Relaxed structures: Ag5Sn

In Ag5Sn, every Ag atom was replaced by Cu, In or Au. Each began in the structure of Ag5Sn, and the atoms and the lattice relaxed within its symmetry.

Cu5Sn (C2), relaxed in PBEsol:
{"group": "C2", "cell": {"a": 7.949, "b": 4.573, "c": 5.053, "beta": 122.16}, "sites": [["Cu", "2a", 0, 0.9924, 0], ["Cu", "4c", 0.1604, 0.5085, 0.9996], ["Cu", "4c", 0.1688, 0.6697, 0.5057], ["Sn", "2b", 0, 0.1692, 0.5]]}

Au5Sn (C2), relaxed in PBEsol:
{"group": "C2", "cell": {"a": 8.845, "b": 5.085, "c": 5.648, "beta": 122.35}, "sites": [["Au", "2a", 0, 0.9963, 0], ["Au", "4c", 0.163, 0.5053, 0.9993], ["Au", "4c", 0.1704, 0.6708, 0.5114], ["Sn", "2b", 0, 0.1695, 0.5]]}
